Trigonal Pb2Bi2STe4 from first principles

Pb2Bi2STe4 was built from Ge2Bi2STe4 (R3m; itself made from Ge2Bi2Te5 by substitution) by replacing Ge by Pb.

How was it computed?
r2SCAN+rVV10: meta-GGA DFT (our DFT code), gave the structure
HSE06: hybrid DFT (VASP), at the r2SCAN+rVV10 geometry
rVV10: plane-wave DFT (our DFT code), relaxed for itself

Computing times, on virtual CPUs of a shared AMD EPYC server
Method | k-points | One run
r2SCAN+rVV10 (our DFT code) | 6×6×6 | 96 s on 1 CPU
rVV10 (our DFT code) | 6×6×6 | 64 s on 1 CPU
r2SCAN (VASP) | 6×6×6 | not given
mBEEF (VASP) | 6×6×6 | not given
MN15 (VASP) | 4×4×4 | not given
HSE06 (VASP) | 4×4×4 | not given
One run is the wall time to compute the 9-atom cell from scratch, at fixed geometry with those k-points, plus any analysis of its bands, orbitals and charges, which differs between methods.

Spin-orbit coupling is left out of the properties listed below, though the crystal holds Bi, Pb and Te. The formation energy's elemental references include the S8 molecule.

What does the calculation predict?
Band gap (eV): r2SCAN+rVV10 gives 0.43, HSE06 gives 0.55, rVV10 gives 0.39
Formation energy (eV/atom): r2SCAN+rVV10 gives −0.350, rVV10 gives −0.300
Volume per atom (Å³): r2SCAN+rVV10 gives 33.56, rVV10 gives 34.99
Bulk modulus (GPa): rVV10 gives 33

In r2SCAN+rVV10 the gap is direct. MN15 typically makes a semiconductor's gap 1.1 eV too wide. The hybrid MN15 in the program VASP disagrees on the band gap, giving 1.55 eV.

What is known of its stability?
At 0 K, r2SCAN+rVV10 finds no imaginary vibration at the zone centre.

Where are the atoms?
data_Pb2Bi2STe4
_symmetry_space_group_name_H-M 'R3m'
_symmetry_Int_Tables_number 160
_cell_length_a 4.365
_cell_length_b 4.365
_cell_length_c 54.917
_cell_angle_alpha 90
_cell_angle_beta 90
_cell_angle_gamma 120
loop_
_atom_site_label
_atom_site_fract_x
_atom_site_fract_y
_atom_site_fract_z
S1 0 0 0.6063
Pb1 0 0 0.9179
Pb2 0 0 0.5077
Te1 0 0 0.3939
Te2 0 0 0.205
Te3 0 0 0.7953
Te4 0 0 0.9902
Bi1 0 0 0.096
Bi2 0 0 0.6877